Hf2FeSi (Cmcm)

The starting structure is a calculated one from the Alexandria database (agm002021486).

We optimised the atoms and lattice with plane-wave r2SCAN in our DFT code, keeping the symmetry. For comparison we relaxed it with the hybrid HSE06 (our DFT code) and PBEsol (our DFT code).

Computing times, on virtual CPUs of a shared AMD EPYC server
Method | k-points | One run
r2SCAN (our DFT code) | 12×10×12 | 2.4 min on 6 CPUs
r2SCAN (VASP) | 12×10×12 | not given
PBEsol (our DFT code) | 12×10×12 | 83 s on 4 CPUs
TM (VASP) | 12×10×12 | not given
r2SCAN+rVV10 (our DFT code) | 12×10×12 | 1.7 min on 4 CPUs
HSE06 (our DFT code) | 10×8×10 | 2.5 min on 16 CPUs
PBEsol+DMFT (w2dynamics) | 10×8×10 | not given
One run is the wall time to compute the 8-atom cell from scratch, at fixed geometry with those k-points, plus any analysis of its bands, orbitals and charges, which differs between methods. DMFT's k-points and times are for primitive cells, which can have fewer atoms, and one run covers its bands and all the iterations of its loop.

r2SCAN tends to overstate a metal's moments. HSE06 tends to make a metal's bands too wide and its moments too large, so a GGA is often nearer to measurement. The density of states is a broadened average over interpolated bands, and can be 20% or more from the value at the Fermi level itself. Bulk Hf2FeSi was computed with parallel spins. At its relaxed geometry under PBEsol, the lower of two antiparallel starts ends within 15 meV per magnetic atom, so the true order is left open. That test may not hold for r2SCAN, which finds much larger moments.

Property | Method and value
Formation energy (eV/atom) | r2SCAN gives −0.509, PBEsol gives −0.625
Spin moment per atom (μB) | r2SCAN gives 0.17, HSE06 gives 0.31, PBEsol gives 0.09
Volume per atom (Å³) | r2SCAN gives 16.42, PBEsol gives 15.91
Density of states at E_F (states/eV per atom) | r2SCAN gives 0.45, HSE06 gives 0.35, PBEsol gives 0.49

It has no band gap in r2SCAN, and the states at the Fermi level are mainly Hf d and Fe d. It has none in HSE06 either. Dynamical mean-field theory (PBEsol+DMFT in w2dynamics; U = 6.6 eV and J = 0.82 eV on Fe d) describes the paramagnet at 600 K. Such results depend on U and J. The paramagnet is a Fermi liquid. It has a mass enhancement of 1.4 and no large unscreened d moment.

At 0 K, the machine-learned potential MACE-MPA-0 finds no imaginary vibration in a supercell of 64 atoms.

The crystal is orthorhombic (Cmcm). Its primitive cell in POSCAR format:
Hf2FeSi
1.0
3.3262 0 0
0 0 4.1435
1.6631 -9.5328 0
Si Fe Hf
2 2 4
Direct
0.8447 0.75 0.3105
0.1553 0.25 0.6895
0.4385 0.75 0.1231
0.5615 0.25 0.8769
0.0589 0.75 0.8821
0.9411 0.25 0.1179
0.6988 0.75 0.6024
0.3012 0.25 0.3976